Relaxed structures: B4N3P

In B4N3P, every P atom was replaced by As or Sb. Each began in the structure of B4N3P, and the atoms and the lattice relaxed within its symmetry.

B4N3As (P-6m2), unstable to distortion according to a learned potential, relaxed in PBE+D3(BJ) (VASP):
{"group": "P-6m2", "cell": {"a": 2.807, "c": 13.384}, "sites": [["As", "1e", "2/3", "1/3", 0], ["B", "1a", 0, 0, 0], ["B", "1b", 0, 0, 0.5], ["B", "2g", 0, 0, 0.2461], ["N", "1f", "2/3", "1/3", 0.5], ["N", "2h", "1/3", "2/3", 0.2465]]}

B4N3Sb (P-6m2), unstable to distortion according to a learned potential, relaxed in PBE+D3(BJ) (VASP):
{"group": "P-6m2", "cell": {"a": 2.999, "c": 13.108}, "sites": [["B", "1a", 0, 0, 0], ["B", "1b", 0, 0, 0.5], ["B", "2g", 0, 0, 0.2478], ["N", "1f", "2/3", "1/3", 0.5], ["N", "2h", "1/3", "2/3", 0.2481], ["Sb", "1e", "2/3", "1/3", 0]]}

B4N3As (P-6m2), held on the lattice of B4N3P, relaxed in PBE+D3(BJ) (VASP):
{"group": "P-6m2", "cell": {"a": 2.722, "c": 13.334}, "sites": [["As", "1e", "2/3", "1/3", 0], ["B", "1a", 0, 0, 0], ["B", "1b", 0, 0, 0.5], ["B", "2g", 0, 0, 0.246], ["N", "1f", "2/3", "1/3", 0.5], ["N", "2h", "1/3", "2/3", 0.2464]]}
